Relaxed structures: MoAs

One point defect at a time was put into MoAs: As interstitial; Mo interstitial. The perfect cell has 36 atoms. Its lattice was held, and the atoms relaxed.

MoAs (P3m1), relaxed in r2SCAN (our DFT code):
{"group": "P3m1", "cell": {"a": 3.349, "c": 3.324}, "sites": [["As", "1c", "2/3", "1/3", 0.5001], ["Mo", "1a", 0, 0, 0.9999]]}

MoAs (started in P3m1), relaxed in PBEsol (our DFT code):
{"group": "P-6m2", "cell": {"a": 3.315, "c": 3.32}, "sites": [["As", "1f", "2/3", "1/3", 0.5], ["Mo", "1a", 0, 0, 0]]}

MoAs (P3m1), relaxed in optPBE-vdW (VASP):
{"group": "P3m1", "cell": {"a": 3.379, "c": 3.367}, "sites": [["As", "1c", "2/3", "1/3", 0.5001], ["Mo", "1a", 0, 0, 0.9999]]}

MoAs (P3m1), relaxed in r2SCAN+D3(BJ) (our DFT code):
{"group": "P3m1", "cell": {"a": 3.327, "c": 3.316}, "sites": [["As", "1c", "2/3", "1/3", 0.5001], ["Mo", "1a", 0, 0, 0.9999]]}

A neutral As interstitial in MoAs (P3m1), 36-atom cell, relaxed in r2SCAN (our DFT code):
{"group": "R3m", "cell": {"a": 10.047, "c": 19.945}, "sites": [["As", "3a", 0, 0, 0.7768], ["As", "9b", 0.0997, 0.5498, 0.361], ["As", "9b", 0.103, 0.5515, 0.5288], ["As", "9b", 0.1051, 0.2103, 0.3586], ["As", "9b", 0.1066, 0.2133, 0.5353], ["As", "9b", 0.1087, 0.5544, 0.695], ["As", "9b", 0.1091, 0.5546, 0.8613], ["Mo", "9b", 0.2019, 0.4038, 0.4461], ["Mo", "9b", 0.2177, 0.1088, 0.9448], ["Mo", "9b", 0.2187, 0.1094, 0.4462], ["Mo", "9b", 0.2196, 0.4392, 0.2813], ["Mo", "9b", 0.22, 0.11, 0.2773], ["Mo", "9b", 0.221, 0.1105, 0.1118]]}

A neutral As interstitial in MoAs (P3m1), 36-atom cell, relaxed in PBEsol (our DFT code):
{"group": "R3m", "cell": {"a": 9.946, "c": 19.918}, "sites": [["As", "3a", 0, 0, 0.1094], ["As", "9b", 0.0989, 0.5494, 0.6947], ["As", "9b", 0.1038, 0.5519, 0.8614], ["As", "9b", 0.1047, 0.2094, 0.6917], ["As", "9b", 0.1064, 0.2129, 0.869], ["As", "9b", 0.1082, 0.5541, 0.1948], ["As", "9b", 0.1085, 0.5542, 0.0284], ["Mo", "9b", 0.2011, 0.4022, 0.7794], ["Mo", "9b", 0.2169, 0.1085, 0.2779], ["Mo", "9b", 0.2179, 0.1089, 0.7796], ["Mo", "9b", 0.2197, 0.4393, 0.6152], ["Mo", "9b", 0.2201, 0.11, 0.4454], ["Mo", "9b", 0.221, 0.1105, 0.6103]]}

A neutral As interstitial in MoAs (P3m1), 36-atom cell, relaxed in optPBE-vdW (VASP):
{"group": "R3m", "cell": {"a": 10.137, "c": 20.203}, "sites": [["As", "3a", 0, 0, 0.7764], ["As", "9b", 0.0986, 0.5493, 0.3608], ["As", "9b", 0.1026, 0.5513, 0.5287], ["As", "9b", 0.1051, 0.2103, 0.3586], ["As", "9b", 0.1067, 0.2135, 0.5356], ["As", "9b", 0.1084, 0.5542, 0.6951], ["As", "9b", 0.1087, 0.5543, 0.8613], ["Mo", "9b", 0.2013, 0.4027, 0.4461], ["Mo", "9b", 0.2166, 0.1083, 0.9446], ["Mo", "9b", 0.2182, 0.1091, 0.4463], ["Mo", "9b", 0.2196, 0.4391, 0.2815], ["Mo", "9b", 0.2198, 0.1099, 0.2772], ["Mo", "9b", 0.2206, 0.1103, 0.1119]]}

A neutral As interstitial in MoAs (P3m1), 36-atom cell, relaxed in r2SCAN+D3(BJ) (our DFT code):
{"group": "R3m", "cell": {"a": 9.981, "c": 19.896}, "sites": [["As", "3a", 0, 0, 0.7767], ["As", "9b", 0.0995, 0.5498, 0.3612], ["As", "9b", 0.1032, 0.5516, 0.5285], ["As", "9b", 0.105, 0.21, 0.3586], ["As", "9b", 0.1065, 0.213, 0.5354], ["As", "9b", 0.1087, 0.5543, 0.695], ["As", "9b", 0.1089, 0.5544, 0.8613], ["Mo", "9b", 0.2017, 0.4033, 0.4461], ["Mo", "9b", 0.2175, 0.1087, 0.9447], ["Mo", "9b", 0.2186, 0.1093, 0.4462], ["Mo", "9b", 0.2197, 0.4395, 0.2815], ["Mo", "9b", 0.2202, 0.1101, 0.2772], ["Mo", "9b", 0.2206, 0.1103, 0.1119]]}

A neutral Mo interstitial in MoAs (P3m1), 36-atom cell, relaxed in r2SCAN (our DFT code):
{"group": "R3m", "cell": {"a": 10.047, "c": 19.945}, "sites": [["As", "9b", 0.0763, 0.5381, 0.8512], ["As", "9b", 0.1045, 0.2089, 0.8515], ["As", "9b", 0.1067, 0.2133, 0.0275], ["As", "9b", 0.1077, 0.5538, 0.3565], ["As", "9b", 0.1102, 0.5551, 0.1868], ["As", "9b", 0.1104, 0.2209, 0.346], ["Mo", "3a", 0, 0, 0.2268], ["Mo", "9b", 0.2043, 0.4087, 0.939], ["Mo", "9b", 0.2074, 0.1037, 0.4334], ["Mo", "9b", 0.211, 0.1055, 0.6054], ["Mo", "9b", 0.2192, 0.1096, 0.9394], ["Mo", "9b", 0.2202, 0.4405, 0.4358], ["Mo", "9b", 0.2212, 0.4425, 0.7758]]}

A neutral Mo interstitial in MoAs (P3m1), 36-atom cell, relaxed in PBEsol (our DFT code):
{"group": "R3m", "cell": {"a": 9.946, "c": 19.918}, "sites": [["As", "9b", 0.0742, 0.5371, 0.5274], ["As", "9b", 0.1038, 0.2077, 0.5265], ["As", "9b", 0.106, 0.553, 0.0326], ["As", "9b", 0.1066, 0.2131, 0.7036], ["As", "9b", 0.1097, 0.2194, 0.0208], ["As", "9b", 0.111, 0.5555, 0.8627], ["Mo", "3a", 0, 0, 0.9022], ["Mo", "9b", 0.2032, 0.4064, 0.6143], ["Mo", "9b", 0.2059, 0.103, 0.1085], ["Mo", "9b", 0.21, 0.105, 0.2819], ["Mo", "9b", 0.2183, 0.1092, 0.615], ["Mo", "9b", 0.2192, 0.4384, 0.1111], ["Mo", "9b", 0.2217, 0.4435, 0.4524]]}

A neutral Mo interstitial in MoAs (P3m1), 36-atom cell, relaxed in optPBE-vdW (VASP):
{"group": "R3m", "cell": {"a": 10.137, "c": 20.203}, "sites": [["As", "9b", 0.0749, 0.5375, 0.8512], ["As", "9b", 0.1044, 0.2088, 0.8513], ["As", "9b", 0.1068, 0.5534, 0.3567], ["As", "9b", 0.1068, 0.2136, 0.0278], ["As", "9b", 0.1103, 0.2206, 0.3456], ["As", "9b", 0.1105, 0.5553, 0.187], ["Mo", "3a", 0, 0, 0.2264], ["Mo", "9b", 0.2039, 0.4079, 0.9388], ["Mo", "9b", 0.2057, 0.1029, 0.4329], ["Mo", "9b", 0.2104, 0.1052, 0.6059], ["Mo", "9b", 0.2187, 0.1093, 0.9394], ["Mo", "9b", 0.2197, 0.4394, 0.4357], ["Mo", "9b", 0.2216, 0.4431, 0.7763]]}

A neutral Mo interstitial in MoAs (P3m1), 36-atom cell, relaxed in r2SCAN+D3(BJ) (our DFT code):
{"group": "R3m", "cell": {"a": 9.981, "c": 19.896}, "sites": [["As", "9b", 0.0757, 0.5378, 0.8513], ["As", "9b", 0.1043, 0.2085, 0.8514], ["As", "9b", 0.1066, 0.2132, 0.0277], ["As", "9b", 0.1074, 0.5537, 0.3565], ["As", "9b", 0.1102, 0.5551, 0.1868], ["As", "9b", 0.1104, 0.2207, 0.3459], ["Mo", "3a", 0, 0, 0.2267], ["Mo", "9b", 0.204, 0.408, 0.939], ["Mo", "9b", 0.2071, 0.1036, 0.4333], ["Mo", "9b", 0.2107, 0.1054, 0.6055], ["Mo", "9b", 0.219, 0.1095, 0.9394], ["Mo", "9b", 0.2201, 0.4402, 0.4357], ["Mo", "9b", 0.2212, 0.4424, 0.776]]}
